Tetragonal NiRhPt4Al6 from first principles

This crystal was derived from RhPt2Al3 (P4/mmm) by replacing 50% of the Rh by Ru in an ordered pattern, then replacing Ru by Ni.

Our DFT code relaxed the cell in r2SCAN, with our DFT code's soft PAW datasets, plane waves to 500 eV, Gaussian smearing of 0.1 eV. A copy was also relaxed with the hybrid HISS (our DFT code) and PBEsol (our DFT code).

Computing times, on virtual CPUs of a shared AMD EPYC server
Method | k-points | One run
r2SCAN (our DFT code) | 8×8×8 | 68 s on 1 CPU
PBEsol (our DFT code) | 8×8×8 | 51 s on 1 CPU
revTPSS (VASP) | 8×8×8 | not given
HISS (our DFT code) | 8×8×8 | 42 s on 16 CPUs
One run is the wall time to compute the 12-atom cell from scratch, at fixed geometry with those k-points, plus any analysis of its bands, orbitals and charges, which differs between methods.

The properties listed below are for a state with no moment on Ni. HISS tends to make a metal's bands too wide and its moments too large, so a GGA is often nearer to measurement. HISS is a doubly range-separated hybrid on PBE, with exact exchange only at middle range. The density of states is a broadened average over interpolated bands, and can be 20% or more from the value at the Fermi level itself.

The crystal is tetragonal (I4/mmm). Its primitive cell in POSCAR format:
NiRhPt4Al6
1.0
-2.855 2.855 0
-2.855 -2.855 0
2.855 0 10.292
Al Ni Rh Pt
6 1 1 4
Direct
0.25 0.75 0.5
0.75 0.25 0.5
0.0759 0.5759 0.1519
0.5759 0.0759 0.1519
0.4241 0.9241 0.8481
0.9241 0.4241 0.8481
0 0 0
0.5 0.5 0
0.1509 0.1509 0.3018
0.6741 0.6741 0.3482
0.3259 0.3259 0.6518
0.8491 0.8491 0.6982

At 0 K, r2SCAN finds no imaginary vibration at the zone centre.

Property | Method and value
Formation energy (eV/atom) | r2SCAN gives −0.949, PBEsol gives −0.902
Volume per atom (Å³) | r2SCAN gives 13.98, HISS gives 13.78, PBEsol gives 13.83
Bulk modulus (GPa) | PBEsol gives 166
Density of states within 0.4 eV of E_F (states/eV per atom) | r2SCAN gives 0.35, HISS gives 0.27, PBEsol gives 0.40
Highest phonon at Γ (cm⁻¹) | r2SCAN gives 348, PBEsol gives 336

It has no band gap in r2SCAN. It has none in HISS either.